Monoclinic Ba2AgB2S6 from first principles

Ba2AgB2S6 was derived from Ba2AgB2O6 (C2/m) by replacing O by S.

The geometry is from r2SCAN (VASP, 520 eV cutoff) under symmetry constraints. Single-point runs followed with the hybrid HSE06 (VASP). Values from PBEsol (VASP) and the machine-learned potential MACE-MPA-0 follow a separate relaxation.

Computing times, on virtual CPUs of a shared Intel Xeon server
Method | k-points | One run
r2SCAN (VASP) | 6×6×5 | 6.5 min on 8 CPUs
PBEsol (VASP) | 6×6×5 | 2.6 min on 4 CPUs
HSE06 (VASP) | 6×6×6 | 52 min on 16 CPUs
MACE-MPA-0 | n/a | under 1 s on 1 CPU
One run is the wall time to compute the 11-atom cell from scratch, at fixed geometry with those k-points, plus any analysis of its bands, orbitals and charges, which differs between methods. HSE06 (VASP) takes its exact exchange from every second k-point along each axis.

The formation energy's elemental references include the S8 molecule. HSE06 tends to make a metal's bands too wide and its moments too large, so a GGA is often nearer to measurement. The density of states is a broadened average over interpolated bands, and can be 20% or more from the value at the Fermi level itself.

The crystal is monoclinic (C2/m). Its primitive cell in POSCAR format:
Ba2AgB2S6
1.0
5.958 -3.1568 0.1193
5.958 3.1568 0.1193
-3.0256 0 6.7657
B S Ag Ba
2 6 1 2
Direct
0.4697 0.4697 0.2316
0.5303 0.5303 0.7684
0.3095 0.3095 0.1705
0.6905 0.6905 0.8295
0.8036 0.3209 0.2791
0.1964 0.6791 0.7209
0.6791 0.1964 0.7209
0.3209 0.8036 0.2791
0 0 0
0.191 0.191 0.7063
0.809 0.809 0.2937

At 0 K, MACE-MPA-0 finds no imaginary vibration in a supercell of 44 atoms.

Property | r2SCAN | HSE06 | PBEsol | MACE-MPA-0
Formation energy (eV/atom) | −1.210 | n/a | −1.042 | −1.008
Volume per atom (Å³) | 23.34 | n/a | 22.26 | 24.27
Bulk modulus (GPa) | n/a | n/a | n/a | 34
Density of states within 0.4 eV of E_F (states/eV per atom) | 0.13 | 0.08 | 0.14 | n/a

It has no band gap in r2SCAN, and the states at the Fermi level are mainly S p and Ag d. It has none in HSE06 either.